Relaxed structures: K2TaNbO6

In K2TaNbO6, every Nb atom was replaced by V, Sb or Bi. Each began in the structure of K2TaNbO6, and the atoms and the lattice relaxed within its symmetry.

K2TaBiO6 (P4mm), held on the lattice of K2TaNbO6, relaxed in PBE (VASP):
{"group": "P4mm", "cell": {"a": 4.011, "c": 8.22}, "sites": [["Bi", "1a", 0, 0, 0.4934], ["K", "1b", 0.5, 0.5, 0.2386], ["K", "1b", 0.5, 0.5, 0.7483], ["O", "1a", 0, 0, 0.2333], ["O", "1a", 0, 0, 0.7536], ["O", "2c", 0, 0.5, 0.4936], ["O", "2c", 0, 0.5, 0.9935], ["Ta", "1a", 0, 0, 0.9934]]}
